Monoclinic HfVO4 from first principles

The starting structure is that of HfO2 (P2_1/c), with 1/2 of the Hf replaced by V in one ordered arrangement.

How was it computed?
The geometry is from PBEsol (VASP, 520 eV cutoff) under symmetry constraints. Single-point runs followed with the hybrid HSE06 (VASP) and mBJ (VASP).

Computing times, on virtual CPUs of a shared server
Method | k-points | One run
PBEsol (VASP) | 5×5×5 | 2.2 min on 4 CPUs
mBJ (VASP) | 5×5×5 | 17 min on 4 CPUs
HSE06 (VASP) | 3×3×3 | 19 min on 12 CPUs
One run is the wall time to compute the 12-atom cell from scratch, at fixed geometry with those k-points, plus any analysis of its bands, orbitals and charges, which differs between methods.

The HSE06 k-mesh misses a band edge, which was reached by a step of 0.33 eV along the PBEsol bands. The spins were started parallel.

Where are the atoms?
The crystal is monoclinic (P21). Its primitive cell in POSCAR format:
HfVO4
1.0
4.873 0 0.005
0 5.0129 0
-0.833 0 4.9585
O V Hf
8 2 2
Direct
0.4368 0.7306 0.7213
0.5632 0.2306 0.2787
0.5493 0.2552 0.752
0.4507 0.7552 0.248
0.0953 0.3643 0.0904
0.9047 0.8643 0.9096
0.9407 0.6643 0.4308
0.0593 0.1643 0.5692
0.2682 0.449 0.4574
0.7318 0.949 0.5426
0.7157 0.5366 0.043
0.2843 0.0366 0.957

Hf has 7 O at 2.02 to 2.17 Å; V has 7 O at 1.89 to 2.14 Å.

What does the calculation predict?
Property | PBEsol | HSE06 | mBJ
Band gap (eV) | 0.00 | 1.69 | 1.34
Formation energy (eV/atom) | −2.971 | n/a | n/a
Spin moment per atom (μB) | 0.17 | 0.17 | 0.17
Volume per atom (Å³) | 10.10 | n/a | n/a

It has no band gap in PBEsol.